Relaxed structures: RbC8

Biaxial strain was applied to RbC8 in the (0001) plane. Positive strain is tensile. The atoms and the rest of the lattice relaxed, so that the only stress is the imposed one.

RbC8 (P6/mmm), -3% biaxial strain in the (0001) plane, relaxed in PBE (ABINIT) (doubtful):
{"group": "P6/mmm", "cell": {"a": 4.823, "c": 6.322}, "sites": [["C", "2c", "1/3", "2/3", 0], ["C", "6l", 0.1666, 0.3333, 0], ["Rb", "1b", 0, 0, 0.5]]}

RbC8 (P6/mmm), -1.5% biaxial strain in the (0001) plane, relaxed in PBE (ABINIT) (doubtful):
{"group": "P6/mmm", "cell": {"a": 4.898, "c": 6.001}, "sites": [["C", "2c", "1/3", "2/3", 0], ["C", "6l", 0.1666, 0.3332, 0], ["Rb", "1b", 0, 0, 0.5]]}

RbC8 (P6/mmm), +1.5% biaxial strain in the (0001) plane, relaxed in PBE (ABINIT) (doubtful):
{"group": "P6/mmm", "cell": {"a": 5.047, "c": 5.726}, "sites": [["C", "2c", "1/3", "2/3", 0], ["C", "6l", 0.1668, 0.3336, 0], ["Rb", "1b", 0, 0, 0.5]]}

RbC8 (P6/mmm), +3% biaxial strain in the (0001) plane, relaxed in PBE (ABINIT) (doubtful):
{"group": "P6/mmm", "cell": {"a": 5.122, "c": 5.666}, "sites": [["C", "2c", "1/3", "2/3", 0], ["C", "6l", 0.1669, 0.3337, 0], ["Rb", "1b", 0, 0, 0.5]]}

RbC8 (P6/mmm), +3% biaxial strain in the (0001) plane, other dimensions held, relaxed in PBE (ABINIT) (doubtful):
{"group": "P6/mmm", "cell": {"a": 5.122, "c": 5.833}, "sites": [["C", "2c", "1/3", "2/3", 0], ["C", "6l", 0.1668, 0.3336, 0], ["Rb", "1b", 0, 0, 0.5]]}
